Relaxed structures: Sn3Se4Te2

Biaxial strain was applied to Sn3Se4Te2 in the (0001) plane. Positive strain is tensile. The atoms and the rest of the lattice relaxed, so that the only stress is the imposed one.

Sn3Se4Te2 (P-3m1), -2% biaxial strain in the (0001) plane, relaxed in PBE+D3(BJ) (GPAW):
{"group": "P-3m1", "cell": {"a": 3.825, "c": 18.781}, "sites": [["Se", "2d", "1/3", "2/3", 0.2536], ["Se", "2d", "1/3", "2/3", 0.5753], ["Sn", "1a", 0, 0, 0], ["Sn", "2c", 0, 0, 0.3398], ["Te", "2d", "1/3", "2/3", 0.8984]]}

Sn3Se4Te2 (P-3m1), -1% biaxial strain in the (0001) plane, relaxed in PBE+D3(BJ) (GPAW):
{"group": "P-3m1", "cell": {"a": 3.864, "c": 18.607}, "sites": [["Se", "2d", "1/3", "2/3", 0.254], ["Se", "2d", "1/3", "2/3", 0.5747], ["Sn", "1a", 0, 0, 0], ["Sn", "2c", 0, 0, 0.3403], ["Te", "2d", "1/3", "2/3", 0.8986]]}

Sn3Se4Te2 (P-3m1), +1% biaxial strain in the (0001) plane, relaxed in PBE+D3(BJ) (GPAW):
{"group": "P-3m1", "cell": {"a": 3.942, "c": 18.111}, "sites": [["Se", "2d", "1/3", "2/3", 0.2546], ["Se", "2d", "1/3", "2/3", 0.5723], ["Sn", "1a", 0, 0, 0], ["Sn", "2c", 0, 0, 0.3418], ["Te", "2d", "1/3", "2/3", 0.8977]]}

Sn3Se4Te2 (P-3m1), +2% biaxial strain in the (0001) plane, relaxed in PBE+D3(BJ) (GPAW):
{"group": "P-3m1", "cell": {"a": 3.981, "c": 17.738}, "sites": [["Se", "2d", "1/3", "2/3", 0.2539], ["Se", "2d", "1/3", "2/3", 0.5707], ["Sn", "1a", 0, 0, 0], ["Sn", "2c", 0, 0, 0.3423], ["Te", "2d", "1/3", "2/3", 0.8966]]}

Sn3Se4Te2 (P-3m1), +2% biaxial strain in the (0001) plane, other dimensions held, relaxed in PBE+D3(BJ) (GPAW):
{"group": "P-3m1", "cell": {"a": 3.981, "c": 18.396}, "sites": [["Se", "2d", "1/3", "2/3", 0.2566], ["Se", "2d", "1/3", "2/3", 0.5741], ["Sn", "1a", 0, 0, 0], ["Sn", "2c", 0, 0, 0.3418], ["Te", "2d", "1/3", "2/3", 0.9002]]}
